Computed properties of TiPdAgIn (F-43m)

This crystal was derived from TiPdAgGa (F-43m; itself made from TiPdZn2 by substitution) by replacing Ga by In.

Structure relaxed by PBEsol in the program VASP. Relaxed separately: the machine-learned potential PET-MAD-S 1.6.

Computing times, on virtual CPUs of a shared server
Method | k-points | One run
PBEsol (VASP) | 11×11×11 | 43 s on 1 CPU
SCAN (VASP) | 11×11×11 | 3.5 min on 2 CPUs
PET-MAD-S 1.6 | n/a | under 1 s on 1 CPU
One run is the wall time to compute the 4-atom cell from scratch, at fixed geometry with those k-points, plus any analysis of its bands, orbitals and charges, which differs between methods.

A machine-learned potential finds that this structure, once disturbed, distorts and gains at least 33 meV per atom. The density of states is a broadened average over interpolated bands, and can be 20% or more from the value at the Fermi level itself. The Fermi velocity is from interpolated bands, which at times puts it 10 to 20% too low.

The crystal is cubic (F-43m). Its primitive cell in POSCAR format:
TiPdAgIn
1.0
0 3.2178 3.2178
3.2178 0 3.2178
3.2178 3.2178 0
Ti In Pd Ag
1 1 1 1
Direct
0 0 0
0.25 0.25 0.25
0.5 0.5 0.5
0.75 0.75 0.75

Formation energy (eV/atom): PBEsol gives −0.237, PET-MAD-S 1.6 gives −0.181
Volume per atom (Å³): PBEsol gives 16.66, PET-MAD-S 1.6 gives 17.08
Density of states at E_F (states/eV per atom): PBEsol gives 0.60
Mean Fermi velocity (10⁵ m/s): PBEsol gives 3.1

It has no band gap in PBEsol, and the states at the Fermi level are mainly Ti d and Pd d.

At 0 K, PET-MAD-S 1.6 finds almost no stiffness against one strain.